Relaxed structures: Co4B3

In Co4B3, every Co atom was replaced by Fe, Ni or Pt. Each began in the structure of Co4B3, and the atoms and the lattice relaxed within its symmetry.

Ni4B3 (C2/c), relaxed in PBEsol (VASP):
{"group": "C2/c", "cell": {"a": 6.317, "b": 4.828, "c": 7.764, "beta": 102.01}, "sites": [["B", "4e", 0, 0.0742, 0.75], ["B", "8f", 0.2349, 0.0763, 0.9405], ["Ni", "8f", 0.0446, 0.2476, 0.4913], ["Ni", "8f", 0.2044, 0.4287, 0.7899]]}

Pt4B3 (C2/c), relaxed in PBEsol (VASP):
{"group": "C2/c", "cell": {"a": 6.877, "b": 5.331, "c": 9.271, "beta": 101.08}, "sites": [["B", "4e", 0, 0.0925, 0.75], ["B", "8f", 0.2453, 0.4269, 0.5001], ["Pt", "8f", 0.0522, 0.2489, 0.9731], ["Pt", "8f", 0.2072, 0.2494, 0.2819]]}

Pt4B3 (C2/c), held on the lattice of Co4B3, relaxed in PBEsol (VASP):
{"group": "C2/c", "cell": {"a": 6.241, "b": 4.845, "c": 7.565, "beta": 100.75}, "sites": [["B", "4e", 0, 0.0445, 0.75], ["B", "8f", 0.234, 0.086, 0.9608], ["Pt", "8f", 0.0439, 0.2525, 0.4511], ["Pt", "8f", 0.1958, 0.3868, 0.7666]]}
